Relaxed structures: Ti5Co2

In Ti5Co2, one Ti atom in 20 (12-fold site) was replaced by Sc or Ta. All runs used one cell of 28 atoms, in which the atoms and the lattice relaxed.

Ti5Co2 (P-1), relaxed in r2SCAN:
{"group": "P-1", "cell": {"a": 5.576, "b": 5.617, "c": 7.371, "alpha": 92.72, "beta": 112.22, "gamma": 90.01}, "sites": [["Co", "2i", 0.1142, 0.9673, 0.7737], ["Co", "2i", 0.3404, 0.5328, 0.2262], ["Ti", "2i", 0.0338, 0.25, 0], ["Ti", "2i", 0.1721, 0.7801, 0.4485], ["Ti", "2i", 0.2763, 0.2801, 0.4485], ["Ti", "2i", 0.2787, 0.5425, 0.8169], ["Ti", "2i", 0.4617, 0.9575, 0.183]]}

Ti5Co2 (P-1), relaxed in PBEsol:
{"group": "P-1", "cell": {"a": 5.501, "b": 5.615, "c": 7.264, "alpha": 112.73, "beta": 92.32, "gamma": 90.01}, "sites": [["Co", "2i", 0.0218, 0.8784, 0.2288], ["Co", "2i", 0.4781, 0.6495, 0.7712], ["Ti", "2i", 0.0229, 0.5425, 0.8194], ["Ti", "2i", 0.2359, 0.8217, 0.5469], ["Ti", "2i", 0.25, 0.0198, 0], ["Ti", "2i", 0.2641, 0.2749, 0.4532], ["Ti", "2i", 0.4771, 0.7231, 0.1806]]}

Ti5Co2 (P-1), relaxed in HSE06:
{"group": "P-1", "cell": {"a": 5.563, "b": 5.611, "c": 7.334, "alpha": 92.61, "beta": 112.28, "gamma": 90.01}, "sites": [["Co", "2i", 0.1161, 0.4711, 0.7746], ["Co", "2i", 0.3415, 0.0289, 0.2252], ["Ti", "2i", 0.0308, 0.75, 0], ["Ti", "2i", 0.1736, 0.2851, 0.4452], ["Ti", "2i", 0.2717, 0.7851, 0.4453], ["Ti", "2i", 0.2776, 0.0404, 0.8139], ["Ti", "2i", 0.4638, 0.4596, 0.1861]]}

Sc substituting for Ti (12-fold site) in Ti5Co2 (P-1), 1 in 20, relaxed in r2SCAN:
28
Lattice="6.6433 -2.7744 0.1412 -0.0699 5.7038 5.5976 -0.2027 -5.7045 5.5912" pbc="T T T"
Ti 3.609 -2.913 1.438
Ti -0.03 -0.01 1.435
Ti 2.971 0.128 1.425
Co 1.802 -1.463 2.785
Co 4.703 -1.311 2.845
Ti 1.151 2.169 2.803
Ti 5.355 -4.942 2.906
Sc 6.54 -2.765 4.264
Ti 2.927 0.107 4.342
Ti 3.506 -2.873 4.359
Ti 1.043 -2.103 5.637
Ti 1.168 3.67 5.593
Ti 5.205 -6.448 5.692
Co 1.228 -4.304 5.661
Co 4.979 -4.278 5.74
Ti 5.327 -0.67 5.742
Co 1.392 1.5 5.676
Co 5.139 1.531 5.739
Ti 3.483 -2.792 7.085
Ti 6.472 -2.779 7.142
Ti 2.819 0.003 7.067
Co 1.315 -1.365 8.422
Ti 1.052 2.096 8.42
Ti 5.184 -4.871 8.521
Co 4.921 -1.407 8.493
Ti 3.418 -2.802 9.809
Ti -0.238 0.004 9.784
Ti 2.75 0.038 9.796

Sc substituting for Ti (12-fold site) in Ti5Co2 (P-1), 1 in 20, relaxed in PBEsol:
28
Lattice="6.5642 -2.7824 0.1376 -0.076 5.7069 5.5246 -0.1926 -5.6993 5.5102" pbc="T T T"
Ti 3.562 -2.901 1.426
Ti -0.028 -0.008 1.414
Ti 2.943 0.126 1.401
Co 1.766 -1.469 2.743
Co 4.663 -1.307 2.806
Ti 1.116 2.154 2.766
Ti 5.313 -4.933 2.856
Sc 6.459 -2.772 4.207
Ti 3.46 -2.88 4.302
Ti 2.895 0.096 4.275
Ti 1.141 3.685 5.526
Ti 5.158 -6.463 5.608
Co 1.233 -4.269 5.574
Ti 1.031 -2.083 5.561
Co 1.385 1.522 5.59
Co 4.912 -4.298 5.655
Ti 5.263 -0.689 5.657
Co 5.057 1.496 5.66
Ti -0.167 0.002 6.902
Ti 3.422 -2.794 6.998
Ti 2.808 0.027 6.968
Co 1.31 -1.385 8.305
Ti 1.026 2.09 8.317
Ti 5.135 -4.861 8.404
Co 4.853 -1.384 8.377
Ti 3.356 -2.815 9.677
Ti 2.739 0.039 9.65
Ti 6.328 -2.774 9.786

Ta substituting for Ti (12-fold site) in Ti5Co2 (P-1), 1 in 20, relaxed in r2SCAN:
28
Lattice="6.8518 -2.7833 -0.0197 -0.2791 5.567 5.6417 -0.2793 -5.5668 5.6415" pbc="T T T"
Ti 6.778 -2.987 1.365
Ti 2.985 -0.288 1.573
Co 5.147 -1.514 2.609
Ti 5.434 -4.867 3.034
Co 1.381 -1.247 3
Ti 5.449 0.72 3.058
Ti 3.559 -2.498 4.041
Ta -0.208 0.2 4.229
Ti 2.849 -5.278 4.393
Ti 2.877 0.291 4.404
Co 5.055 -4.028 5.439
Ti 0.995 -2.083 5.411
Co 5.024 1.526 5.427
Ti 0.988 3.502 5.381
Co 1.257 -4.32 5.833
Co 1.282 1.265 5.836
Ti 5.299 -6.279 5.871
Ti 5.301 -0.715 5.888
Ti 3.451 -3.076 6.87
Ti 3.438 2.498 6.868
Ti -0.344 -0.202 7.077
Ti 2.713 -0.29 7.217
Ti 0.858 -3.497 8.195
Co 4.9 -1.54 8.25
Ti 0.848 2.07 8.214
Co 1.127 -1.256 8.662
Ti 3.302 -2.489 9.689
Ti 6.362 -2.583 9.855

Ta substituting for Ti (12-fold site) in Ti5Co2 (P-1), 1 in 20, relaxed in PBEsol:
28
Lattice="6.7019 -2.8183 0.022 -0.2392 5.6366 5.501 -0.2387 -5.6353 5.4997" pbc="T T T"
Ti 6.635 -2.913 1.372
Ti 2.973 -0.247 1.431
Ti 1.108 2.069 2.649
Co 5.034 -1.462 2.665
Ti 5.362 -4.905 2.843
Co 1.41 -1.342 2.844
Ti 3.457 -2.562 4.088
Ta -0.176 0.084 4.125
Ti 2.852 -5.379 4.177
Ti 2.894 0.258 4.186
Co 4.937 -4.164 5.429
Ti 0.973 -2.089 5.438
Co 4.923 1.479 5.406
Ti 0.975 3.568 5.412
Ti 5.241 -6.385 5.609
Co 1.289 -4.299 5.6
Ti 5.246 -0.745 5.626
Co 1.314 1.356 5.613
Ti 3.376 -3.067 6.838
Ti 3.363 2.571 6.847
Ti 2.737 -0.249 6.93
Ti -0.291 -0.09 6.901
Co 4.809 -1.481 8.166
Ti 0.852 2.074 8.16
Ti 5.138 -4.889 8.353
Co 1.18 -1.343 8.368
Ti 6.279 -2.729 9.647
Ti 3.244 -2.558 9.592

Ta substituting for Ti (12-fold site) in Ti5Co2 (P-1), 1 in 20, relaxed in HSE06:
28
Lattice="6.8227 -2.7748 -0.0234 -0.2811 5.5497 5.6354 -0.281 -5.5494 5.6351" pbc="T T T"
Ti 6.752 -2.967 1.356
Ti 2.946 -0.269 1.598
Co 5.123 -1.515 2.618
Ti 5.389 -4.857 3.014
Co 1.371 -1.24 2.977
Ti 5.408 0.703 3.042
Ti 3.566 -2.507 4.011
Ta -0.208 0.18 4.225
Ti 2.804 -5.283 4.407
Ti 2.844 0.281 4.427
Co 5.03 -4.013 5.45
Ti 1.004 -2.087 5.42
Co 4.999 1.521 5.433
Ti 1.001 3.481 5.381
Co 1.246 -4.31 5.811
Co 1.272 1.261 5.813
Ti 5.252 -6.249 5.852
Ti 5.262 -0.704 5.87
Ti 3.458 -3.047 6.838
Ti 3.444 2.508 6.83
Ti -0.349 -0.192 7.073
Ti 2.672 -0.272 7.229
Ti 0.867 -3.478 8.195
Ti 0.857 2.075 8.213
Co 4.879 -1.532 8.253
Co 1.119 -1.253 8.634
Ti 3.308 -2.496 9.648
Ti 6.328 -2.583 9.84
